Crystal record: YNiSn (Pnma)

The starting structure is Materials Project mp-22617.

VASP relaxed the atoms and the lattice in PBE, with PBE PAW potentials (Ni_pv, Y_sv, Sn_d), a 520 eV cutoff, Gaussian smearing of 0.1 eV and 4×6×4 k-points along the computed cell's own vectors. The spins are collinear and spin–orbit coupling is left out, so no moment has an orbital part. An atom's moment is the part within a sphere round it, so the atoms' moments needn't add up to the cell's.

Computing times, on virtual CPUs of a shared server
Method | k-points | Work | Runs | Total CPU time
PBE (VASP) | 4×6×4 | 1 cell of 12 atoms, relaxed | 6 | 11 h
A total includes any relaxation, mostly from another method's geometry, and further runs for band edges, spin states, other properties or references, whose cells and meshes can differ.

The PBE formation energy is against the pure elements, each relaxed by the same method, and has no fitted corrections. In a test on known compounds, such values lay typically 0.05 eV per atom from measured enthalpies, and over 0.18 in one case of ten. It doesn't show whether the crystal is stable against other compounds.

The crystal is orthorhombic, Pnma (No. 62), with a = 7.145 Å, b = 4.464 Å, c = 7.688 Å. These and the sites are of the conventional cell, and the computed one has 12 atoms.

Element | Site | Position | Spin moment in PBE (μB)
Ni | 4c | 0.2027, 1/4, 0.9133 | 0.00
Y | 4c | 0.4866, 1/4, 0.2002 | 0.00
Sn | 4c | 0.1873, 3/4, 0.0859 | 0.00

Net spin moment of the 12-atom cell: PBE gives 0.00 μB
Formation energy: PBE gives −0.691 eV/atom
Volume: PBE gives 20.43 Å³ per atom

In PBE the state given has no atom with a moment of 0.1 μB or more, and no gap or one of under 0.1 eV. Its spins started with sizes of 1.5 μB on Ni. The crystal was first relaxed from a start with parallel spins, and two other patterns of signs were then tried at that geometry. Both ended with much the same moments as the first. An order that wasn't tried may lie lower. The relaxation kept the symmetry of the atoms and their starting spins. Any distortions of under 0.02 Å were then averaged out.

The measured lattice constant b is 4.4436 Å (Höting et al., 2014; the middle of 3 reports), while PBE gives 4.464 Å. The measured lattice constant a is 7.126 Å (François et al., 1985; the middle of 3 reports), while PBE gives 7.145 Å. The measured lattice constant c is 7.674 Å (François et al., 1985; the middle of 3 reports), while PBE gives 7.688 Å.